Relaxed structures: In3Cu5O4

In In3Cu5O4, every Cu atom was replaced by Na, Ag or Au. Each began in the structure of In3Cu5O4, and the atoms and the lattice relaxed within its symmetry.

In3Cu5O4 (C2/m), unstable to distortion according to a learned potential, relaxed in PBEsol (VASP):
{"group": "C2/m", "cell": {"a": 10.165, "b": 5.829, "c": 7.665, "beta": 121.17}, "sites": [["Cu", "2c", 0, 0, 0.5], ["Cu", "4e", 0.25, 0.25, 0], ["Cu", "4f", 0.25, 0.25, 0.5], ["In", "2a", 0, 0, 0], ["In", "2b", 0, 0.5, 0], ["In", "2d", 0, 0.5, 0.5], ["O", "4i", 0.1209, 0, 0.3843], ["O", "4i", 0.153, 0.5, 0.8442]]}

In3Na5O4 (I4/mmm), unstable to distortion according to a learned potential, relaxed in PBEsol (VASP):
{"group": "I4/mmm", "cell": {"a": 6.756, "c": 8.868}, "sites": [["In", "2a", 0, 0, 0], ["In", "4c", 0, 0.5, 0], ["Na", "2b", 0, 0, 0.5], ["Na", "8f", 0.25, 0.25, 0.25], ["O", "4d", 0, 0.5, 0.25], ["O", "4e", 0, 0, 0.2386]]}

In3Ag5O4 (C2/m), unstable to distortion according to a learned potential, relaxed in PBEsol (VASP):
{"group": "C2/m", "cell": {"a": 10.664, "b": 6.157, "c": 8.09, "beta": 123.48}, "sites": [["Ag", "2c", 0, 0, 0.5], ["Ag", "4e", 0.25, 0.25, 0], ["Ag", "4f", 0.25, 0.25, 0.5], ["In", "2a", 0, 0, 0], ["In", "2b", 0, 0.5, 0], ["In", "2d", 0, 0.5, 0.5], ["O", "4i", 0.101, 0, 0.3409], ["O", "4i", 0.109, 0.5, 0.8217]]}

In3Au5O4 (C2/m), unstable to distortion according to a learned potential, relaxed in PBEsol (VASP):
{"group": "C2/m", "cell": {"a": 10.683, "b": 6.257, "c": 8.09, "beta": 122.31}, "sites": [["Au", "2c", 0, 0, 0.5], ["Au", "4e", 0.25, 0.25, 0], ["Au", "4f", 0.25, 0.25, 0.5], ["In", "2a", 0, 0, 0], ["In", "2b", 0, 0.5, 0], ["In", "2d", 0, 0.5, 0.5], ["O", "4i", 0.1111, 0, 0.3579], ["O", "4i", 0.1267, 0.5, 0.8308]]}
